Relaxed structures: GaAlPSb

In GaAlPSb, one P atom in 8 (next to 4 Al) was replaced by Si or S. All runs used one cell of 32 atoms, in which the atoms and the lattice relaxed.

GaAlPSb (P-4m2), relaxed in HSE06 (our DFT code):
{"group": "P-4m2", "cell": {"a": 4.102, "c": 11.652}, "sites": [["Al", "2g", 0, 0.5, 0.1115], ["Ga", "2g", 0, 0.5, 0.6118], ["P", "1b", 0.5, 0.5, 0], ["P", "1c", 0.5, 0.5, 0.5], ["Sb", "2e", 0, 0, 0.2506]]}

GaAlPSb (P-4m2), relaxed in LDA (CP2K):
{"group": "P-4m2", "cell": {"a": 4.063, "c": 11.49}, "sites": [["Al", "2g", 0, 0.5, 0.1121], ["Ga", "2g", 0, 0.5, 0.6115], ["P", "1b", 0.5, 0.5, 0], ["P", "1c", 0.5, 0.5, 0.5], ["Sb", "2e", 0, 0, 0.2511]]}

Si substituting for P (next to 4 Al) in GaAlPSb (P-4m2), 1 in 8, relaxed in r2SCAN (our DFT code):
{"group": "I-4m2", "cell": {"a": 8.181, "c": 23.562}, "sites": [["Al", "8i", 0, 0.2505, 0.4445], ["Al", "8i", 0, 0.2515, 0.9443], ["Ga", "8i", 0, 0.2469, 0.6961], ["Ga", "8i", 0, 0.2516, 0.1934], ["P", "2b", 0, 0, 0.5], ["P", "2c", 0, 0.5, 0.25], ["P", "2d", 0, 0.5, 0.75], ["P", "4e", 0, 0, 0.2477], ["P", "4f", 0, 0.5, 0.5001], ["Sb", "16j", 0.2466, 0.2496, 0.6262], ["Si", "2a", 0, 0, 0]]}

Si substituting for P (next to 4 Al) in GaAlPSb (P-4m2), 1 in 8, relaxed in PBEsol (our DFT code):
{"group": "I-4m2", "cell": {"a": 8.158, "c": 23.477}, "sites": [["Al", "8i", 0, 0.2504, 0.4446], ["Al", "8i", 0, 0.2517, 0.9444], ["Ga", "8i", 0, 0.2466, 0.6964], ["Ga", "8i", 0, 0.2519, 0.1934], ["P", "2b", 0, 0, 0.5], ["P", "2c", 0, 0.5, 0.25], ["P", "2d", 0, 0.5, 0.75], ["P", "4e", 0, 0, 0.2475], ["P", "4f", 0, 0.5, 0.5001], ["Sb", "16j", 0.2463, 0.2496, 0.6263], ["Si", "2a", 0, 0, 0]]}

Si substituting for P (next to 4 Al) in GaAlPSb (P-4m2), 1 in 8, relaxed in HSE06 (VASP):
{"group": "I-4m2", "cell": {"a": 8.179, "c": 23.562}, "sites": [["Al", "8i", 0, 0.2504, 0.4447], ["Al", "8i", 0, 0.2519, 0.9445], ["Ga", "8i", 0, 0.2468, 0.6959], ["Ga", "8i", 0, 0.2518, 0.1932], ["P", "2b", 0, 0, 0.5], ["P", "2c", 0, 0.5, 0.25], ["P", "2d", 0, 0.5, 0.75], ["P", "4e", 0, 0, 0.2476], ["P", "4f", 0, 0.5, 0.5001], ["Sb", "16j", 0.2466, 0.2495, 0.6258], ["Si", "2a", 0, 0, 0]]}

Si substituting for P (next to 4 Al) in GaAlPSb (P-4m2), 1 in 8, relaxed in LDA (CP2K):
{"group": "I-4m2", "cell": {"a": 8.103, "c": 23.236}, "sites": [["Al", "8i", 0, 0.2505, 0.4442], ["Al", "8i", 0, 0.2514, 0.9442], ["Ga", "8i", 0, 0.2467, 0.6961], ["Ga", "8i", 0, 0.2518, 0.1932], ["P", "2b", 0, 0, 0.5], ["P", "2c", 0, 0.5, 0.25], ["P", "2d", 0, 0.5, 0.75], ["P", "4e", 0, 0, 0.2476], ["P", "4f", 0, 0.5, 0.5002], ["Sb", "16j", 0.2464, 0.2498, 0.6261], ["Si", "2a", 0, 0, 0]]}

S substituting for P (next to 4 Al) in GaAlPSb (P-4m2), 1 in 8, relaxed in r2SCAN (our DFT code):
{"group": "I-4m2", "cell": {"a": 8.256, "c": 23.045}, "sites": [["Al", "8i", 0, 0.2487, 0.4442], ["Al", "8i", 0, 0.257, 0.944], ["Ga", "8i", 0, 0.2487, 0.1954], ["Ga", "8i", 0, 0.2519, 0.694], ["P", "2b", 0, 0, 0.5], ["P", "2c", 0, 0.5, 0.25], ["P", "2d", 0, 0.5, 0.75], ["P", "4e", 0, 0, 0.2513], ["P", "4f", 0, 0.5, 0.0013], ["S", "2a", 0, 0, 0], ["Sb", "16j", 0.2483, 0.2497, 0.1252]]}

S substituting for P (next to 4 Al) in GaAlPSb (P-4m2), 1 in 8, relaxed in PBEsol (our DFT code):
{"group": "I-4m2", "cell": {"a": 8.236, "c": 22.936}, "sites": [["Al", "8i", 0, 0.2486, 0.4443], ["Al", "8i", 0, 0.2564, 0.9444], ["Ga", "8i", 0, 0.2485, 0.1958], ["Ga", "8i", 0, 0.2523, 0.694], ["P", "2b", 0, 0, 0.5], ["P", "2c", 0, 0.5, 0.25], ["P", "2d", 0, 0.5, 0.75], ["P", "4e", 0, 0, 0.2516], ["P", "4f", 0, 0.5, 0.0014], ["S", "2a", 0, 0, 0], ["Sb", "16j", 0.2479, 0.2495, 0.1253]]}

S substituting for P (next to 4 Al) in GaAlPSb (P-4m2), 1 in 8, relaxed in HSE06 (our DFT code):
{"group": "I-4m2", "cell": {"a": 8.251, "c": 23.103}, "sites": [["Al", "8i", 0, 0.2486, 0.4442], ["Al", "8i", 0, 0.257, 0.9446], ["Ga", "8i", 0, 0.2486, 0.1948], ["Ga", "8i", 0, 0.2519, 0.6938], ["P", "2b", 0, 0, 0.5], ["P", "2c", 0, 0.5, 0.25], ["P", "2d", 0, 0.5, 0.75], ["P", "4e", 0, 0, 0.251], ["P", "4f", 0, 0.5, 0.0015], ["S", "2a", 0, 0, 0], ["Sb", "16j", 0.2487, 0.2493, 0.1248]]}

S substituting for P (next to 4 Al) in GaAlPSb (P-4m2), 1 in 8, relaxed in LDA (CP2K):
{"group": "I-4m2", "cell": {"a": 8.174, "c": 22.738}, "sites": [["Al", "8i", 0, 0.2487, 0.444], ["Al", "8i", 0, 0.2565, 0.944], ["Ga", "8i", 0, 0.2486, 0.1956], ["Ga", "8i", 0, 0.2523, 0.6938], ["P", "2b", 0, 0, 0.5], ["P", "2c", 0, 0.5, 0.25], ["P", "2d", 0, 0.5, 0.75], ["P", "4e", 0, 0, 0.2516], ["P", "4f", 0, 0.5, 0.0014], ["S", "2a", 0, 0, 0], ["Sb", "16j", 0.2479, 0.2496, 0.1252]]}
